Relaxed structures: LuBO3

In LuBO3, every O atom was replaced by S or Se. Each began in the structure of LuBO3, and the atoms and the lattice relaxed within its symmetry.

LuBO3 (R-3c), relaxed in LDA (GPAW):
{"group": "R-3c", "cell": {"a": 4.878, "c": 15.839}, "sites": [["B", "6a", 0, 0, 0.25], ["Lu", "6b", 0, 0, 0], ["O", "18e", 0, 0.2816, 0.75]]}

LuBO3 (R-3c), relaxed in WC (SIESTA):
{"group": "R-3c", "cell": {"a": 4.911, "c": 16.087}, "sites": [["B", "6a", 0, 0, 0.25], ["Lu", "6b", 0, 0, 0], ["O", "18e", 0, 0.2831, 0.25]]}

LuBS3 (R-3c), relaxed in PBEsol (VASP):
{"group": "R-3c", "cell": {"a": 6.065, "c": 19.218}, "sites": [["B", "6a", 0, 0, 0.25], ["Lu", "6b", 0, 0, 0], ["S", "18e", 0, 0.2989, 0.25]]}

LuBS3 (R-3c), relaxed in LDA (GPAW):
{"group": "R-3c", "cell": {"a": 6.022, "c": 18.89}, "sites": [["B", "6a", 0, 0, 0.25], ["Lu", "6b", 0, 0, 0], ["S", "18e", 0, 0.2994, 0.25]]}

LuBSe3 (R-3c), relaxed in LDA (GPAW):
{"group": "R-3c", "cell": {"a": 6.343, "c": 19.674}, "sites": [["B", "6a", 0, 0, 0.25], ["Lu", "6b", 0, 0, 0], ["Se", "18e", 0, 0.3048, 0.75]]}

LuBSe3 (R-3c), relaxed in WC (SIESTA):
{"group": "R-3c", "cell": {"a": 6.42, "c": 19.948}, "sites": [["B", "6a", 0, 0, 0.25], ["Lu", "6b", 0, 0, 0], ["Se", "18e", 0, 0.3062, 0.75]]}
